Relaxed structures: Ba2PtSe

In Ba2PtSe, every Ba atom was replaced by Ca or Sr. Each began in the structure of Ba2PtSe, and the atoms and the lattice relaxed within its symmetry.

Ba2PtSe (R-3m), relaxed in PBEsol (VASP):
{"group": "R-3m", "cell": {"a": 4.533, "c": 22.297}, "sites": [["Ba", "6c", 0, 0, 0.2528], ["Pt", "3a", 0, 0, 0], ["Se", "3b", 0, 0, 0.5]]}

Ca2PtSe (R-3m), relaxed in PBEsol (VASP):
{"group": "R-3m", "cell": {"a": 4.09, "c": 20.398}, "sites": [["Ca", "6c", 0, 0, 0.2505], ["Pt", "3a", 0, 0, 0], ["Se", "3b", 0, 0, 0.5]]}

Sr2PtSe (R-3m), relaxed in PBEsol (VASP) (doubtful: two programs disagree under PBEsol):
{"group": "R-3m", "cell": {"a": 4.323, "c": 21.41}, "sites": [["Pt", "3a", 0, 0, 0], ["Se", "3b", 0, 0, 0.5], ["Sr", "6c", 0, 0, 0.2511]]}

Sr2PtSe (R-3m), held on the lattice of Ba2PtSe, relaxed in r2SCAN (VASP):
{"group": "R-3m", "cell": {"a": 4.606, "c": 22.677}, "sites": [["Pt", "3a", 0, 0, 0], ["Se", "3b", 0, 0, 0.5], ["Sr", "6c", 0, 0, 0.2508]]}

Sr2PtSe (R-3m), held on the lattice of Ba2PtSe, relaxed in PBEsol (VASP):
{"group": "R-3m", "cell": {"a": 4.533, "c": 22.296}, "sites": [["Pt", "3a", 0, 0, 0], ["Se", "3b", 0, 0, 0.5], ["Sr", "6c", 0, 0, 0.251]]}
